Relaxed structures: Ni2SiO4

A uniaxial stress strained Ni2SiO4 along [111]. Positive strain is tensile. The atoms and the rest of the lattice relaxed, so that the only stress is the imposed one.

Ni2SiO4 (Fd-3m), -0.5% uniaxial strain along [111], spin-polarized, relaxed in HSE06 (VASP):
{"group": "R-3m", "cell": {"a": 5.7, "c": 13.87}, "sites": [["Ni", "3a", 0, 0, 0], ["Ni", "9d", 0, 0.5, 0.5], ["O", "6c", 0, 0, 0.2558], ["O", "18h", 0.017, 0.5085, 0.2521], ["Si", "6c", 0, 0, 0.375]]}

Ni2SiO4 (Fd-3m), -0.5% uniaxial strain along [111], spin-polarized, relaxed in PBEsol (VASP):
{"group": "R-3m", "cell": {"a": 5.682, "c": 13.824}, "sites": [["Ni", "3a", 0, 0, 0], ["Ni", "9d", 0, 0.5, 0.5], ["O", "6c", 0, 0, 0.2546], ["O", "18h", 0.014, 0.507, 0.2517], ["Si", "6c", 0, 0, 0.3751]]}

Ni2SiO4 (Fd-3m), -0.5% uniaxial strain along [111], spin-polarized, relaxed in r2SCAN (VASP):
{"group": "R-3m", "cell": {"a": 5.696, "c": 13.86}, "sites": [["Ni", "3b", 0, 0, 0.5], ["Ni", "9e", 0, 0.5, 0], ["O", "6c", 0, 0, 0.2444], ["O", "18h", 0.0164, 0.5082, 0.7521], ["Si", "6c", 0, 0, 0.125]]}

Ni2SiO4 (Fd-3m), -1% uniaxial strain along [111], spin-polarized, relaxed in HSE06 (VASP):
{"group": "R-3m", "cell": {"a": 5.708, "c": 13.801}, "sites": [["Ni", "3b", 0, 0, 0.5], ["Ni", "9e", 0, 0.5, 0], ["O", "6c", 0, 0, 0.2446], ["O", "18h", 0.0173, 0.5087, 0.7522], ["Si", "6c", 0, 0, 0.1249]]}

Ni2SiO4 (Fd-3m), -1% uniaxial strain along [111], spin-polarized, relaxed in PBEsol (VASP):
{"group": "R-3m", "cell": {"a": 5.691, "c": 13.755}, "sites": [["Ni", "3b", 0, 0, 0.5], ["Ni", "9e", 0, 0.5, 0], ["O", "6c", 0, 0, 0.2458], ["O", "18h", 0.0143, 0.5072, 0.7518], ["Si", "6c", 0, 0, 0.1249]]}

Ni2SiO4 (Fd-3m), -1% uniaxial strain along [111], spin-polarized, relaxed in r2SCAN (VASP):
{"group": "R-3m", "cell": {"a": 5.704, "c": 13.791}, "sites": [["Ni", "3a", 0, 0, 0], ["Ni", "9d", 0, 0.5, 0.5], ["O", "6c", 0, 0, 0.2551], ["O", "18h", 0.0167, 0.5084, 0.2521], ["Si", "6c", 0, 0, 0.3751]]}

Ni2SiO4 (Fd-3m), -1.5% uniaxial strain along [111], spin-polarized, relaxed in HSE06 (VASP):
{"group": "R-3m", "cell": {"a": 5.717, "c": 13.731}, "sites": [["Ni", "3b", 0, 0, 0.5], ["Ni", "9e", 0, 0.5, 0], ["O", "6c", 0, 0, 0.2451], ["O", "18h", 0.0176, 0.5088, 0.7522], ["Si", "6c", 0, 0, 0.1248]]}

Ni2SiO4 (Fd-3m), -1.5% uniaxial strain along [111], spin-polarized, relaxed in PBEsol (VASP):
{"group": "R-3m", "cell": {"a": 5.701, "c": 13.685}, "sites": [["Ni", "3b", 0, 0, 0.5], ["Ni", "9e", 0, 0.5, 0], ["O", "6c", 0, 0, 0.2463], ["O", "18h", 0.0146, 0.5073, 0.7518], ["Si", "6c", 0, 0, 0.1248]]}

Ni2SiO4 (Fd-3m), -1.5% uniaxial strain along [111], spin-polarized, relaxed in r2SCAN (VASP):
{"group": "R-3m", "cell": {"a": 5.713, "c": 13.721}, "sites": [["Ni", "3a", 0, 0, 0], ["Ni", "9d", 0, 0.5, 0.5], ["O", "6c", 0, 0, 0.2547], ["O", "18h", 0.017, 0.5085, 0.2521], ["Si", "6c", 0, 0, 0.3752]]}

Ni2SiO4 (Fd-3m), -1.5% uniaxial strain along [111], other dimensions held, spin-polarized, relaxed in HSE06 (VASP):
{"group": "R-3m", "cell": {"a": 5.691, "c": 13.731}, "sites": [["Ni", "3b", 0, 0, 0.5], ["Ni", "9e", 0, 0.5, 0], ["O", "6c", 0, 0, 0.2449], ["O", "18h", 0.0171, 0.5085, 0.7521], ["Si", "6c", 0, 0, 0.1249]]}

Ni2SiO4 (Fd-3m), -1.5% uniaxial strain along [111], other dimensions held, spin-polarized, relaxed in PBEsol (VASP):
{"group": "R-3m", "cell": {"a": 5.672, "c": 13.685}, "sites": [["Ni", "3b", 0, 0, 0.5], ["Ni", "9e", 0, 0.5, 0], ["O", "6c", 0, 0, 0.246], ["O", "18h", 0.014, 0.507, 0.7517], ["Si", "6c", 0, 0, 0.1248]]}

Ni2SiO4 (Fd-3m), -1.5% uniaxial strain along [111], other dimensions held, spin-polarized, relaxed in r2SCAN (VASP):
{"group": "R-3m", "cell": {"a": 5.687, "c": 13.721}, "sites": [["Ni", "3b", 0, 0, 0.5], ["Ni", "9e", 0, 0.5, 0], ["O", "6c", 0, 0, 0.2451], ["O", "18h", 0.0165, 0.5082, 0.7521], ["Si", "6c", 0, 0, 0.1249]]}
